Relaxed structures: ZrTiPd

In ZrTiPd, one Zr atom in 8 was replaced by Sc, Hf or W. All runs used one cell of 24 atoms, in which the atoms and the lattice relaxed.

Sc substituting for Zr in ZrTiPd (P4/nmm), 1 in 8, relaxed in r2SCAN (VASP):
{"group": "I4mm", "cell": {"a": 6.376, "c": 21.229}, "sites": [["Pd", "2a", 0, 0, 0.3623], ["Pd", "2a", 0, 0, 0.8611], ["Pd", "4b", 0, 0.5, 0.3602], ["Pd", "8c", 0.2494, 0.2494, 0.6381], ["Sc", "2a", 0, 0, 0.0547], ["Ti", "2a", 0, 0, 0.2102], ["Ti", "2a", 0, 0, 0.71], ["Ti", "4b", 0, 0.5, 0.2099], ["Ti", "8c", 0.25, 0.25, 0.2896], ["Zr", "2a", 0, 0, 0.5504], ["Zr", "4b", 0, 0.5, 0.0509], ["Zr", "8c", 0.2488, 0.2488, 0.9495]]}

Sc substituting for Zr in ZrTiPd (P4/nmm), 1 in 8, relaxed in PBEsol (VASP):
{"group": "I4mm", "cell": {"a": 6.334, "c": 20.866}, "sites": [["Pd", "2a", 0, 0, 0.362], ["Pd", "2a", 0, 0, 0.8613], ["Pd", "4b", 0, 0.5, 0.3604], ["Pd", "8c", 0.2495, 0.2495, 0.1381], ["Sc", "2a", 0, 0, 0.0542], ["Ti", "2a", 0, 0, 0.2105], ["Ti", "2a", 0, 0, 0.7099], ["Ti", "4b", 0, 0.5, 0.21], ["Ti", "8c", 0.2498, 0.2498, 0.7895], ["Zr", "2a", 0, 0, 0.5508], ["Zr", "4b", 0, 0.5, 0.051], ["Zr", "8c", 0.2492, 0.2492, 0.9495]]}

Hf substituting for Zr in ZrTiPd (P4/nmm), 1 in 8, relaxed in r2SCAN (VASP):
{"group": "I4mm", "cell": {"a": 6.385, "c": 21.138}, "sites": [["Hf", "2a", 0, 0, 0.0522], ["Pd", "2a", 0, 0, 0.3622], ["Pd", "2a", 0, 0, 0.8607], ["Pd", "4b", 0, 0.5, 0.3616], ["Pd", "8c", 0.2472, 0.2472, 0.1376], ["Ti", "2a", 0, 0, 0.2106], ["Ti", "2a", 0, 0, 0.7096], ["Ti", "4b", 0, 0.5, 0.2101], ["Ti", "8c", 0.2498, 0.2498, 0.7897], ["Zr", "2a", 0, 0, 0.5509], ["Zr", "4b", 0, 0.5, 0.0511], ["Zr", "8c", 0.2487, 0.2487, 0.9498]]}

Hf substituting for Zr in ZrTiPd (P4/nmm), 1 in 8, relaxed in PBEsol (VASP):
{"group": "I4mm", "cell": {"a": 6.339, "c": 20.832}, "sites": [["Hf", "2a", 0, 0, 0.0521], ["Pd", "2a", 0, 0, 0.3619], ["Pd", "2a", 0, 0, 0.8606], ["Pd", "4b", 0, 0.5, 0.3614], ["Pd", "8c", 0.2471, 0.2471, 0.1379], ["Ti", "2a", 0, 0, 0.2108], ["Ti", "2a", 0, 0, 0.7096], ["Ti", "4b", 0, 0.5, 0.2103], ["Ti", "8c", 0.2497, 0.2497, 0.7896], ["Zr", "2a", 0, 0, 0.5511], ["Zr", "4b", 0, 0.5, 0.0512], ["Zr", "8c", 0.249, 0.249, 0.9495]]}

W substituting for Zr in ZrTiPd (P4/nmm), 1 in 8, relaxed in r2SCAN (VASP):
{"group": "I4mm", "cell": {"a": 6.161, "c": 22.349}, "sites": [["Pd", "2a", 0, 0, 0.3601], ["Pd", "2a", 0, 0, 0.8564], ["Pd", "4b", 0, 0.5, 0.3597], ["Pd", "8c", 0.2436, 0.2436, 0.1398], ["Ti", "2a", 0, 0, 0.2109], ["Ti", "2a", 0, 0, 0.7088], ["Ti", "4b", 0, 0.5, 0.2101], ["Ti", "8c", 0.25, 0.25, 0.7894], ["W", "2a", 0, 0, 0.0427], ["Zr", "2a", 0, 0, 0.5517], ["Zr", "4b", 0, 0.5, 0.0531], ["Zr", "8c", 0.2467, 0.2467, 0.9517]]}

W substituting for Zr in ZrTiPd (P4/nmm), 1 in 8, relaxed in PBEsol (VASP):
{"group": "I4mm", "cell": {"a": 6.083, "c": 22.222}, "sites": [["Pd", "2a", 0, 0, 0.3597], ["Pd", "2a", 0, 0, 0.8566], ["Pd", "4b", 0, 0.5, 0.359], ["Pd", "8c", 0.2441, 0.2441, 0.1405], ["Ti", "2a", 0, 0, 0.2112], ["Ti", "2a", 0, 0, 0.7091], ["Ti", "4b", 0, 0.5, 0.2105], ["Ti", "8c", 0.25, 0.25, 0.789], ["W", "2a", 0, 0, 0.0441], ["Zr", "2a", 0, 0, 0.5511], ["Zr", "4b", 0, 0.5, 0.053], ["Zr", "8c", 0.2464, 0.2464, 0.9513]]}
